Relaxed structures: InAs

In InAs, a fraction x of the As atoms was replaced by P. Every composition used one cell of 8 atoms with 4 of these sites, and the atoms and the lattice relaxed.

InAs (F-43m), relaxed in LDA (our DFT code):
{"group": "F-43m", "cell": {"a": 6.028}, "sites": [["As", "4a", 0, 0, 0], ["In", "4c", 0.25, 0.25, 0.25]]}

InAs (F-43m), relaxed in PBE+D3(BJ) (GPAW):
{"group": "F-43m", "cell": {"a": 6.1}, "sites": [["As", "4a", 0, 0, 0], ["In", "4c", 0.25, 0.25, 0.25]]}

In4As3P (P-43m), relaxed in LDA (our DFT code):
{"group": "P-43m", "cell": {"a": 5.977}, "sites": [["As", "3c", 0, 0.5, 0.5], ["In", "4e", 0.2459, 0.2459, 0.2459], ["P", "1a", 0, 0, 0]]}

In2AsP (P-4m2), relaxed in LDA (our DFT code):
{"group": "P-4m2", "cell": {"a": 4.188, "c": 5.928}, "sites": [["As", "1c", 0.5, 0.5, 0.5], ["In", "2g", 0, 0.5, 0.758], ["P", "1a", 0, 0, 0]]}

In2AsP (P-4m2), relaxed in PBE+D3(BJ) (GPAW):
{"group": "P-4m2", "cell": {"a": 4.233, "c": 5.991}, "sites": [["As", "1c", 0.5, 0.5, 0.5], ["In", "2g", 0, 0.5, 0.7585], ["P", "1a", 0, 0, 0]]}

In4AsP3 (P-43m), relaxed in LDA (our DFT code):
{"group": "P-43m", "cell": {"a": 5.876}, "sites": [["As", "1b", 0.5, 0.5, 0.5], ["In", "4e", 0.2461, 0.2461, 0.7539], ["P", "3d", 0, 0, 0.5]]}

InP (F-43m), relaxed in LDA (our DFT code):
{"group": "F-43m", "cell": {"a": 5.826}, "sites": [["In", "4c", 0.25, 0.25, 0.25], ["P", "4a", 0, 0, 0]]}
